Relaxed structures from a DFT study of interstitial As in AlP (F-43m)

They can include metastable forms and reference structures, such as a clean host or a free molecule. Learned potentials proposed many of the starting structures, and made any amorphous part.

A periodic cell (Al27AsP27, net moment 1 μB), relaxed in DD-RSH-CAM:
55
Lattice="-8.2175 0 8.2175 0 8.2175 8.2175 -8.2175 8.2175 0" pbc="T T T"
Al -0.114 0.198 0.142
Al -5.457 5.399 0.067
Al -5.462 8.192 2.737
P -4.085 4.088 4.082
P -6.841 6.825 4.085
P -9.573 9.564 4.07
Al -5.171 0.309 5.237
Al -5.448 5.468 5.446
Al -8.207 8.198 5.447
Al -10.923 10.933 5.441
Al -8.193 2.77 5.463
Al -2.72 8.182 5.473
Al -5.472 10.914 5.45
Al -8.249 13.584 5.47
P -6.827 4.131 6.83
P -9.572 6.825 6.814
P -4.089 6.822 6.838
P -6.834 9.55 6.826
P -9.607 12.23 6.828
P -12.241 9.655 6.887
P -7.574 14.657 7.571
Al -5.453 2.784 8.203
Al -8.213 5.467 8.209
Al -10.925 8.178 8.198
Al -5.457 8.195 8.2
Al -8.214 10.892 8.204
Al -10.925 13.662 8.189
P -9.578 4.089 9.569
P -12.314 6.84 9.573
P -6.818 6.821 9.569
P -9.572 9.539 9.597
P -14.996 9.62 9.59
P -4.09 9.582 9.552
P -6.841 12.237 9.601
P -12.3 12.331 9.59
P -9.601 15.039 9.59
Al -10.93 5.463 10.946
Al -8.181 8.168 10.949
Al -2.693 8.217 10.886
Al -16.423 10.919 10.927
Al -10.938 10.934 10.942
Al -5.45 10.934 10.93
Al -8.2 13.669 10.926
Al -13.698 13.666 10.966
P -12.22 15.06 12.199
P -9.552 6.824 12.335
P -12.295 9.559 12.312
P -6.856 9.626 12.281
P -15.086 12.245 12.286
P -9.579 12.323 12.306
Al -10.959 13.681 13.674
As -14.195 14.687 14.176
P -9.587 9.619 15.015
P -12.317 12.282 15.052
Al -10.946 10.947 16.408

A periodic cell (Al27AsP27, charge -1), relaxed in DD-RSH-CAM:
55
Lattice="-8.2175 0 8.2175 0 8.2175 8.2175 -8.2175 8.2175 0" pbc="T T T"
Al -0.121 0.198 0.115
P -4.077 4.088 4.076
P -6.836 6.817 4.072
P -9.568 9.557 4.079
Al -5.244 0.305 5.246
Al -8.204 2.792 5.449
Al -5.439 5.47 5.442
Al -10.917 10.935 5.448
Al -8.204 8.182 5.45
Al -5.458 10.914 5.463
Al -8.2 13.668 5.504
P -6.829 4.139 6.831
P -9.585 6.817 6.817
P -4.073 6.82 6.838
P -6.827 9.534 6.828
P -9.58 12.235 6.806
P -12.259 9.657 6.869
P -7.63 14.661 7.629
Al -5.446 2.791 8.206
Al -8.216 5.472 8.221
Al -10.948 8.179 8.192
Al -5.449 8.183 8.209
Al -8.201 10.901 8.201
Al -10.894 13.655 8.184
Al -5.501 13.666 8.191
P -9.572 4.079 9.577
P -12.328 6.824 9.55
P -6.815 6.817 9.59
P -9.578 9.546 9.58
P -15.004 9.625 9.576
P -4.075 9.556 9.57
P -6.8 12.232 9.573
P -12.297 12.344 9.591
P -9.599 15.037 9.602
Al -10.933 5.471 10.933
Al -13.68 8.186 10.927
Al -16.409 10.916 10.94
Al -10.94 10.935 10.941
Al -5.445 10.934 10.916
Al -8.178 13.652 10.89
Al -10.911 16.406 10.917
Al -8.188 8.182 10.951
Al -13.7 13.658 11.006
P -12.23 15.052 12.236
P -9.552 6.825 12.325
P -12.304 9.552 12.304
P -6.868 9.661 12.262
P -15.095 12.239 12.314
P -9.586 12.343 12.293
Al -10.928 8.186 13.68
Al -10.994 13.656 13.7
As -14.186 14.699 14.183
P -9.58 9.628 15.003
P -12.302 12.235 15.094
Al -10.934 10.918 16.414

A periodic cell (Al27AsP27, charge -3), relaxed in DD-RSH-CAM:
55
Lattice="-8.2175 0 8.2175 0 8.2175 8.2175 -8.2175 8.2175 0" pbc="T T T"
Al -2.725 2.723 0.035
Al -2.571 0.171 2.532
Al -2.749 5.445 2.769
Al -5.51 8.186 2.758
P -4.109 4.05 4.132
P -6.89 6.836 4.137
P -9.502 9.646 4.081
P -11.555 7.566 4.439
Al -8.203 2.732 5.484
Al -5.505 5.433 5.469
Al -8.322 8.163 5.513
Al -2.719 8.199 5.493
Al -10.968 10.831 5.504
Al -5.487 10.953 5.527
Al -8.218 13.688 5.56
P -4.114 6.82 6.822
P -6.875 9.546 6.824
P -9.593 12.27 6.842
P -6.832 4.086 6.855
P -12.382 9.551 6.924
P -9.581 6.733 6.951
Al -10.953 8.175 8.232
Al -5.504 8.191 8.181
Al -8.24 10.889 8.229
Al -10.923 13.666 8.165
Al -5.493 13.657 8.25
Al -8.209 16.384 8.241
Al -8.169 5.407 8.3
Al -13.71 10.964 8.282
P -6.873 6.908 9.542
P -4.143 9.59 9.526
P -12.251 12.306 9.514
P -9.607 4.093 9.635
P -12.339 6.826 9.625
P -15.067 9.553 9.591
P -9.612 9.554 9.633
P -6.87 12.278 9.606
P -9.575 15.022 9.553
Al -5.924 5.009 10.547
Al -16.375 10.973 10.916
Al -8.204 8.191 10.966
Al -5.492 10.898 10.973
Al -10.968 10.959 10.963
Al -8.24 13.667 10.974
P -12.339 9.575 12.343
P -9.579 6.821 12.352
P -6.839 9.536 12.36
P -9.617 12.325 12.354
P -15.211 12.21 12.451
As -13.21 14.124 12.565
Al -11.024 13.695 13.712
Al -13.64 16.345 13.684
P -9.566 9.578 15.09
P -15.063 15.073 15.126
P -12.306 12.267 15.159

A periodic cell (Al27AsP27, charge +5), relaxed in DD-RSH-CAM:
55
Lattice="-8.2175 0 8.2175 0 8.2175 8.2175 -8.2175 8.2175 0" pbc="T T T"
Al -5.53 2.805 2.833
Al -8.08 5.369 2.84
Al -10.902 8.306 2.909
P -4.03 4.091 4.109
P -6.814 6.877 4.119
P -9.48 9.628 4.145
Al -8.099 2.829 5.379
Al -5.532 5.362 5.389
Al -10.899 5.516 5.501
Al -8.189 8.202 5.515
Al -13.595 8.275 5.468
Al -10.912 10.93 5.494
P -4.099 6.834 6.833
P -6.827 9.628 6.804
P -9.495 12.286 6.808
P -6.826 4.097 6.886
P -9.541 6.852 6.857
P -12.248 9.574 6.864
Al -10.913 13.521 8.123
Al -8.187 5.507 8.213
As -16.234 8.244 8.226
Al -10.884 8.209 8.221
Al -5.647 8.222 8.203
Al -2.829 8.209 8.218
Al -8.191 10.917 8.225
Al -13.583 10.975 8.158
Al -10.931 2.917 8.296
Al -13.598 5.462 8.294
P -9.484 15.115 9.524
P -9.494 4.14 9.621
P -12.24 6.847 9.587
P -6.821 6.824 9.609
P -14.946 9.605 9.621
P -9.544 9.578 9.58
P -4.093 9.59 9.587
P -12.269 12.34 9.606
P -6.815 12.312 9.556
Al -8.19 8.216 10.922
Al -10.89 10.932 10.919
Al -13.636 13.718 10.95
Al -10.911 5.472 10.951
Al -13.583 8.133 10.982
Al -16.39 10.996 10.991
P -9.507 6.816 12.289
P -6.828 9.544 12.332
P -12.29 9.628 12.314
P -9.604 12.332 12.323
P -14.979 12.356 12.33
P -12.272 15.065 12.325
Al -10.943 8.128 13.511
Al -13.653 10.968 13.698
Al -16.408 13.679 13.674
P -12.293 12.351 15.04
P -9.538 9.531 15.104
P -14.976 15.062 15.073

A periodic cell (Al27AsP27, charge +1), relaxed in HSE06:
55
Lattice="-8.2175 0 8.2175 0 8.2175 8.2175 -8.2175 8.2175 0" pbc="T T T"
Al -2.695 2.698 0.005
Al -5.388 5.386 0.054
Al -5.453 2.908 2.627
Al -8.232 10.854 2.746
Al -2.778 0.053 2.762
Al -8.24 5.499 2.78
Al -2.702 5.456 2.769
Al -5.474 8.182 2.776
P -4.097 4.125 4.14
P -6.862 6.845 4.146
P -9.624 9.568 4.165
Al -5.172 0.764 5.155
Al -8.237 2.814 5.511
Al -5.48 5.485 5.507
Al -8.226 8.202 5.518
Al -2.739 8.177 5.517
Al -5.493 10.877 5.508
Al -10.956 10.973 5.53
Al -8.356 13.443 5.532
Al -10.94 5.456 5.569
P -6.849 4.131 6.885
P -9.571 6.833 6.903
P -4.123 6.844 6.891
P -6.877 9.567 6.905
P -12.258 9.665 6.99
P -9.695 12.251 6.979
Al -5.517 2.766 8.278
Al -8.209 5.462 8.283
Al -10.919 8.173 8.281
Al -5.492 8.2 8.254
Al -8.231 10.923 8.283
Al -11.017 13.695 8.298
Al -8.253 16.405 8.266
P -9.572 4.065 9.621
P -12.31 6.824 9.621
P -6.839 6.839 9.647
P -15.056 9.525 9.594
P -4.126 9.613 9.588
P -6.894 12.401 9.566
P -9.589 9.565 9.663
P -12.356 12.309 9.656
P -9.641 15.081 9.655
Al -8.199 8.196 11.018
Al -10.973 10.938 11.007
Al -13.763 13.625 11.018
P -6.924 9.911 12.127
P -9.566 6.803 12.402
P -12.319 9.544 12.36
P -15.111 12.197 12.356
P -9.624 12.355 12.352
P -12.332 15.011 12.379
As -6.413 7.064 13.218
P -9.548 9.559 15.056
P -12.315 12.259 15.069
P -15.303 14.692 15.307

A periodic cell (Al27AsP27, charge +1), relaxed in DD-RSH-CAM:
55
Lattice="-8.2175 0 8.2175 0 8.2175 8.2175 -8.2175 8.2175 0" pbc="T T T"
Al -2.696 2.698 0.005
Al -5.388 5.387 0.052
Al -5.455 2.907 2.627
Al -8.232 10.854 2.747
Al -2.778 0.053 2.762
Al -8.24 5.499 2.78
Al -2.703 5.455 2.769
Al -5.474 8.182 2.776
P -4.098 4.125 4.14
P -6.863 6.846 4.146
P -9.624 9.569 4.166
Al -5.169 0.765 5.155
Al -8.237 2.813 5.511
Al -5.48 5.484 5.507
Al -8.226 8.202 5.518
Al -2.739 8.177 5.518
Al -5.493 10.876 5.508
Al -10.956 10.972 5.531
Al -8.356 13.443 5.532
Al -10.939 5.456 5.568
P -6.849 4.131 6.885
P -9.571 6.833 6.903
P -4.123 6.844 6.891
P -6.877 9.568 6.905
P -12.257 9.665 6.992
P -9.695 12.252 6.979
Al -5.517 2.766 8.279
Al -8.209 5.461 8.283
Al -10.918 8.172 8.281
Al -5.492 8.2 8.253
Al -8.23 10.923 8.284
Al -11.017 13.695 8.299
Al -8.253 16.406 8.265
P -9.573 4.065 9.621
P -12.31 6.824 9.621
P -6.839 6.839 9.645
P -15.056 9.525 9.594
P -4.127 9.613 9.588
P -6.893 12.402 9.565
P -9.588 9.565 9.664
P -12.356 12.31 9.656
P -9.64 15.081 9.654
Al -8.198 8.193 11.019
Al -10.972 10.938 11.007
Al -13.764 13.626 11.019
P -6.925 9.909 12.126
P -9.567 6.803 12.403
P -12.318 9.544 12.36
P -15.111 12.198 12.356
P -9.623 12.355 12.352
P -12.331 15.01 12.378
As -6.412 7.064 13.218
P -9.549 9.56 15.056
P -12.315 12.259 15.069
P -15.304 14.692 15.307

A periodic cell (Al27AsP27, charge +2, net moment 1 μB), relaxed in r2SCAN with forces of up to 0.10 eV/Å left:
55
Lattice="-8.2175 0 8.2175 0 8.2175 8.2175 -8.2175 8.2175 0" pbc="T T T"
Al -0.715 0.482 0.326
As -7.065 7.191 0.607
Al -5.454 2.745 2.718
Al -5.4 8.14 2.739
Al -0.072 2.739 2.77
P -4.076 4.105 4.079
P -6.839 6.842 4.074
P -9.602 9.566 4.117
Al -5.379 0.078 5.401
Al -8.164 2.779 5.403
Al -5.463 5.462 5.428
Al -2.78 8.155 5.405
Al -8.224 13.65 5.442
Al -2.715 2.762 5.475
Al -8.2 8.198 5.458
P -6.841 4.122 6.804
P -9.566 6.825 6.801
P -4.129 6.842 6.808
P -12.272 9.59 6.841
P -6.834 9.573 6.805
P -9.563 12.342 6.858
Al -5.458 2.754 8.116
Al -13.463 5.301 8.163
Al -8.202 5.477 8.183
Al -2.792 5.458 8.162
Al -10.887 8.204 8.18
Al -5.482 8.209 8.184
Al -8.188 10.932 8.178
P -9.57 4.079 9.53
P -12.227 6.808 9.545
P -6.839 6.841 9.545
P -15.055 9.584 9.542
P -4.11 9.602 9.537
P -12.343 12.299 9.546
P -6.809 12.319 9.52
P -9.549 9.582 9.551
P -9.761 15.03 9.702
Al -5.493 5.459 10.893
Al -8.187 8.209 10.913
Al -10.935 10.94 10.883
Al -8.178 13.662 10.942
Al -10.889 5.441 10.954
Al -2.855 8.26 11.025
P -9.54 6.848 12.307
P -12.302 9.578 12.252
P -6.831 9.588 12.285
P -15.06 12.299 12.274
P -9.58 12.309 12.257
P -12.367 15.027 12.297
Al -13.708 10.894 13.617
Al -10.91 13.703 13.616
P -9.688 9.682 14.887
P -12.256 12.249 14.899
P -14.757 14.892 14.876
Al -10.994 10.988 16.373

A periodic cell (Al27AsP27, net moment 1 μB), relaxed in r2SCAN with forces of up to 0.13 eV/Å left:
55
Lattice="-8.2175 0 8.2175 0 8.2175 8.2175 -8.2175 8.2175 0" pbc="T T T"
Al -5.486 2.769 2.73
Al -2.787 5.554 2.779
Al -5.372 8.089 2.856
Al -0.333 2.978 3.045
P -4.124 4.149 4.101
P -6.907 6.878 4.106
P -9.672 9.553 4.173
Al -5.493 5.525 5.433
Al -2.751 2.772 5.465
Al -8.234 8.234 5.514
Al -5.505 10.966 5.491
P -6.829 4.153 6.763
P -9.594 6.834 6.841
P -4.123 6.881 6.828
P -12.277 9.597 6.755
P -9.604 12.36 6.839
P -6.868 9.613 6.864
Al -5.439 2.745 8.078
Al -0.023 8.147 8.123
Al -10.964 2.775 8.224
Al -13.694 5.495 8.205
Al -8.22 5.454 8.212
Al -2.768 5.496 8.206
Al -10.962 8.227 8.193
Al -5.49 8.23 8.213
Al -8.243 10.986 8.216
P -14.378 8.92 9.112
As -7.731 2.284 9.211
P -12.365 12.322 9.547
P -9.724 4.257 9.616
P -12.286 6.827 9.578
P -6.87 6.858 9.567
P -9.604 9.602 9.571
P -4.123 9.62 9.571
P -6.854 12.355 9.571
P -9.596 15.094 9.568
Al -5.512 5.471 10.918
Al -8.231 8.232 10.941
Al -2.769 8.231 10.927
Al -10.982 10.971 10.921
Al -8.237 13.708 10.93
P -9.596 6.892 12.34
P -12.34 9.629 12.331
P -6.85 9.603 12.297
P -9.611 12.341 12.29
P -12.341 15.051 12.28
P -15.075 12.362 12.355
Al -5.469 8.222 13.647
Al -8.236 5.493 13.685
Al -10.971 8.249 13.691
Al -8.215 10.984 13.65
Al -10.971 13.702 13.674
P -9.596 9.624 15.033
P -15.059 15.036 14.988
P -12.338 12.338 15.052
